Magnetic moments of Ba3MnSi3 (Cmce)

The starting structure is that of Ba3AlP3 (Cmce), with Al replaced by Mn, and P replaced by Si.

VASP relaxed the atoms and the lattice in PBE, with PBE PAW potentials (Si, Mn_pv, Ba_sv_GW), a 520 eV cutoff, Gaussian smearing of 0.1 eV and 4×4×2 k-points along the computed cell's own vectors. The spins are collinear and spin–orbit coupling is left out, so no moment has an orbital part. An atom's moment is the part within a sphere round it, so the atoms' moments needn't add up to the cell's. In a test, a search of spin orders like the one below ended with antiparallel spins for three in four known antiferromagnets, and with parallel ones for seven in eight ferromagnets.

Computing times, on virtual CPUs of a shared Intel Xeon server
Method | k-points | Work | Runs | Total CPU time
PBE (VASP) | 4×4×2 | 1 cell of 28 atoms, relaxed | 6 | 31 h
A total includes any relaxation, mostly from another method's geometry, and further runs for band edges, spin states, other properties or references, whose cells and meshes can differ.

The PBE formation energy is against the pure elements, each relaxed by the same method, and has no fitted corrections. In a test on known compounds, such values lay typically 0.05 eV per atom from measured enthalpies, and over 0.18 in one case of ten. It doesn't show whether the crystal is stable against other compounds.

Property | Method and value
Net spin moment of the 28-atom cell | PBE gives 1.00 μB
Formation energy | PBE gives −0.182 eV/atom
Volume | PBE gives 31.62 Å³ per atom

In PBE the state given has parallel spins, and no gap or one of under 0.1 eV. Its spins started with sizes of 4 μB on Mn. The crystal was first relaxed from a start with parallel spins, and two other patterns of signs were then tried at that geometry. The first state is the one given. The nearest other had antiparallel spins that cancel, and lay 5 meV per atom of Mn above it. So small a difference leaves the true order open. The relaxation kept the symmetry of the atoms and their starting spins. Any distortions of under 0.02 Å were then averaged out.

The crystal is orthorhombic (Cmce). Its 28-atom cell in extended XYZ format, in Å:
28
Lattice="9.5198 -3.5571 0 9.5198 3.5571 0 0 0 13.0721" pbc="T T T"
Si 9.52 -2.094 0.903
Si 9.52 2.094 12.169
Si 9.52 -1.463 7.439
Si 9.52 1.463 5.633
Si 12.273 2.49 1.544
Si 12.273 -2.49 11.528
Si 12.273 1.067 8.08
Si 12.273 -1.067 4.992
Si 6.767 -2.49 11.528
Si 6.767 2.49 1.544
Si 6.767 -1.067 4.992
Si 6.767 1.067 8.08
Mn 17.554 0 0
Mn 8.034 0 6.536
Mn 1.486 0 0
Mn 11.006 0 6.536
Ba 9.52 -2.554 4.219
Ba 9.52 2.554 8.853
Ba 9.52 -1.003 10.755
Ba 9.52 1.003 2.317
Ba 6.204 -1.289 1.669
Ba 6.204 1.289 11.403
Ba 6.204 -2.268 8.205
Ba 6.204 2.268 4.867
Ba 12.836 1.289 11.403
Ba 12.836 -1.289 1.669
Ba 12.836 2.268 4.867
Ba 12.836 -2.268 8.205

Spin moments in μB, in the same order of atoms:
PBE: −0.03 −0.03 −0.03 −0.03 −0.02 −0.02 −0.02 −0.02 −0.02 −0.02 −0.02 −0.02 0.45 0.45 0.45 0.45 −0.01 −0.01 −0.01 −0.01 0.00 0.00 0.00 0.00 0.00 0.00 0.00 0.00